Computed properties of LaPdIrGe2 (I-4m2)

LaPdIrGe2 was modelled from LaCoIrGe2 (I-4m2) by replacing Co by Pd.

r2SCAN: meta-GGA DFT (our DFT code), gave the structure
PBEsol: plane-wave DFT (our DFT code), relaxed for itself

Computing times, on virtual CPUs of a shared AMD EPYC server
Method | k-points | One run
r2SCAN (our DFT code) | 10×10×10 | 82 s on 1 CPU
PBEsol (our DFT code) | 10×10×10 | 47 s on 1 CPU
LAK (VASP) | 10×10×10 | not given
HSE06 (our DFT code) | 8×8×8 | 75 s on 6 CPUs
PBEsol+DMFT (w2dynamics) | 10×10×10 | not given
One run is the wall time to compute the 5-atom cell from scratch, at fixed geometry with those k-points, plus any analysis of its bands, orbitals and charges, which differs between methods. DMFT's k-points and times are for primitive cells, which can have fewer atoms, and one run covers its bands and all the iterations of its loop.

The plasma energy is the unscreened one, from the bands' slopes on the Fermi surface, which was sampled on a fine grid of its own, and not on the k-mesh. It is not the plasmon's energy, which is shifted by transitions between bands. Among metals that have been measured, Drude fits to optical data mostly come within 10% of such values for simple and noble metals. They are up to about 40% lower for transition metals and their compounds, and lower still for strongly correlated ones. The mean over directions is a root mean square. Spin-orbit coupling can matter with Ir: in tests on metals with 5d elements, it lowered the plasma energy by 5% typically and 17% at most. The resistivity is only the part that phonons cause in a perfect, ordered crystal, by the Boltzmann equation with harmonic phonons and no thermal expansion. In tests, half of 74 compounds measured 1.1 to 2 times r2SCAN's value, or 1.2 to 2.1 times PBEsol's, in part from their defects. A quarter measured more, carbides often several times as much, and a few about a third less than was computed. Spin-orbit coupling is left out, and can matter with Ir: in tests with Ta, W, Re, Ir and Pt, leaving it out put the resistivity 4 to 36% low. With a mean free path under about 3 nm a real metal's resistivity begins to saturate. That is left out, and may be why PBEsol puts titanium's and vanadium's about 25% high. The mean over directions is the inverse of the mean conductivity, and is near a polycrystal's value.

The crystal is tetragonal, I-4m2 (No. 119), with a = 4.294 Å, c = 10.395 Å. Its sites are Pd 2c (0, 1/2, 1/4); Ge 4e (0, 0, 0.3733); La 2a (0, 0, 0); Ir 2d (1/2, 0, 1/4).

At 0 K, PBEsol finds no imaginary vibration in a supercell of 320 atoms.

Formation energy (eV/atom): r2SCAN gives −0.806, PBEsol gives −0.784
Volume per atom (Å³): r2SCAN gives 19.16, PBEsol gives 18.56
Resistivity from phonons at 300 K (mean over directions), in μΩ cm: PBEsol gives 67.9
Drude plasma energy (mean over directions), in eV: r2SCAN gives 3.76, PBEsol gives 3.28

It has no band gap in r2SCAN. It has none in HSE06 either. BLYP in the program VASP disagrees on the volume per atom, giving 20.90 Å³. Dynamical mean-field theory (PBEsol+DMFT in w2dynamics; U = 5.1 eV and J = 0.7 eV on Pd d; no 4f states) describes the paramagnet at 600 K. Such results depend on U and J. The paramagnet is a Fermi liquid. It has a mass enhancement of 1.0 and no large unscreened d moment.